CsCoBr3 (P63/mmc)

CsCoBr3 was built from CsNiBr3 (P63/mmc) by replacing Ni by Co.

Method
VASP relaxed the cell in r2SCAN, with PBE PAW potentials (Co, Br, Cs_sv), a 500 eV cutoff, Gaussian smearing of 0.1 eV. That geometry also served for the hybrid HSE06 (VASP). A copy was also relaxed with PBEsol (VASP) and the machine-learned potential MACE-MPA-0.

Computing times, on virtual CPUs of a shared Intel Xeon server
Method | k-points | One run
r2SCAN (VASP) | 5×5×5 | not given
PBEsol (VASP) | 5×5×5 | not given
HSE06 (VASP) | 3×3×3 | not given
MACE-MPA-0 | n/a | under 1 s on 1 CPU
PBEsol+DMFT (w2dynamics) | 6×6×6 | 28 min on 8 CPUs
One run is the wall time to compute the 10-atom cell from scratch, at fixed geometry with those k-points, plus any analysis of its bands, orbitals and charges, which differs between methods. DMFT's k-points and times are for primitive cells, which can have fewer atoms, and one run covers its bands and all the iterations of its loop.

The formation energy's elemental references include the Br2 molecule. The density of states is a broadened average over interpolated bands, and can be 20% or more from the value at the Fermi level itself. The spins were started parallel, and another order may lie lower. A review of the runs doubts the band gap from PBEsol+DMFT (w2dynamics), as the run may have ended in a false, metastable or unconverged electronic or spin state.

Structure
data_CsCoBr3
_symmetry_space_group_name_H-M 'P63/mmc'
_symmetry_Int_Tables_number 194
_cell_length_a 7.619
_cell_length_b 7.619
_cell_length_c 6.286
_cell_angle_alpha 90
_cell_angle_beta 90
_cell_angle_gamma 120
loop_
_atom_site_label
_atom_site_fract_x
_atom_site_fract_y
_atom_site_fract_z
Co1 0 0 0
Br1 0.1571 0.3141 0.25
Cs1 0.6667 0.3333 0.25

Stability
At 0 K, MACE-MPA-0 finds no imaginary vibration in a supercell of 80 atoms.

Properties
Property | r2SCAN | HSE06 | PBEsol | MACE-MPA-0
Band gap (eV) | 0.77 | 2.71 | 0.00 | n/a
Formation energy (eV/atom) | −1.365 | n/a | −1.056 | −1.082
Spin moment per atom (μB) | 0.60 | 0.60 | 0.60 | n/a
Volume per atom (Å³) | 31.60 | n/a | 29.22 | 34.18
Bulk modulus (GPa) | n/a | n/a | n/a | 11
Density of states at E_F (states/eV per atom) | n/a | n/a | 0.91 | n/a

In r2SCAN the valence edge is mainly Co d; the conduction edge is mainly Co d. Dynamical mean-field theory (PBEsol+DMFT in w2dynamics; U = 8.1 eV and J = 0.88 eV on Co d; a static U of 3 eV on Br p) describes the paramagnet at 600 K. Such results depend on U and J, and a gap is typically 0.6 eV off. The paramagnet is an insulator, whose states are 58% Co d just below the gap and 95% just above. It has a gap of about 3.5 eV and unscreened d moments of up to 2.9 μB.